Tetragonal Y3CuZn2 from first principles

This crystal was derived from Y3AgZn2 (P4/mmm) by replacing Ag by Cu.

Structure relaxed by r2SCAN in a DFT program. Relaxed separately: the hybrid HSE06.

Computing times, on virtual CPUs of a shared AMD EPYC server
Method | k-points | One run
r2SCAN | 11×11×4 | 53 s on 1 CPU
r2SCAN+SOC | 11×11×4 | 51 s on 2 CPUs
HSE06 | 9×9×3 | 39 s on 4 CPUs
HISS | 9×9×3 | 38 s on 4 CPUs
One run is the wall time to compute the 6-atom cell from scratch, at fixed geometry with those k-points, plus any analysis of its bands, orbitals and charges, which differs between methods.

The plasma energy is the unscreened one, from the bands' slopes on the Fermi surface, which was sampled on a fine grid of its own, and not on the k-mesh. It is not the plasmon's energy, which is shifted by transitions between bands. Among metals that have been measured, Drude fits to optical data mostly come within 10% of such values for simple and noble metals. They are up to about 40% lower for transition metals and their compounds, and lower still for strongly correlated ones. The mean over directions is a root mean square. The resistivity is only the part that phonons cause in a perfect, ordered crystal, by the Boltzmann equation with harmonic phonons and no thermal expansion. In tests, half of 74 compounds measured 1.1 to 2 times r2SCAN's value, or 1.2 to 2.1 times PBEsol's, in part from their defects. A quarter measured more, carbides often several times as much, and a few about a third less than was computed. With a mean free path under about 3 nm a real metal's resistivity begins to saturate. That is left out, and may be why PBEsol puts titanium's and vanadium's about 25% high. Vanadium's is 60% high in r2SCAN, which makes its coupling too strong. The mean over directions is the inverse of the mean conductivity, and is near a polycrystal's value. HSE06 tends to make a metal's bands too wide and its moments too large, so a GGA is often nearer to measurement.

data_Y3CuZn2
_symmetry_space_group_name_H-M 'P4/mmm'
_symmetry_Int_Tables_number 123
_cell_length_a 3.518
_cell_length_b 3.518
_cell_length_c 10.668
_cell_angle_alpha 90
_cell_angle_beta 90
_cell_angle_gamma 90
loop_
_atom_site_label
_atom_site_fract_x
_atom_site_fract_y
_atom_site_fract_z
Zn1 0.5 0.5 0.1673
Y1 0 0 0
Y2 0 0 0.3394
Cu1 0.5 0.5 0.5

Formation energy (eV/atom): r2SCAN gives −0.345, HSE06 gives −0.343
Volume per atom (Å³): r2SCAN gives 22.01, HSE06 gives 22.52
Resistivity from phonons at 300 K (mean over directions), in μΩ cm: r2SCAN gives 50.7
Drude plasma energy (mean over directions), in eV: r2SCAN gives 3.90

It has no band gap in r2SCAN. It has none in HSE06 or HISS either. PBEsol in a DFT program disagrees on the resistivity from phonons at 300 K (mean over directions), giving 69.0 μΩ cm.

At 0 K, r2SCAN finds no imaginary vibration in a supercell of 192 atoms.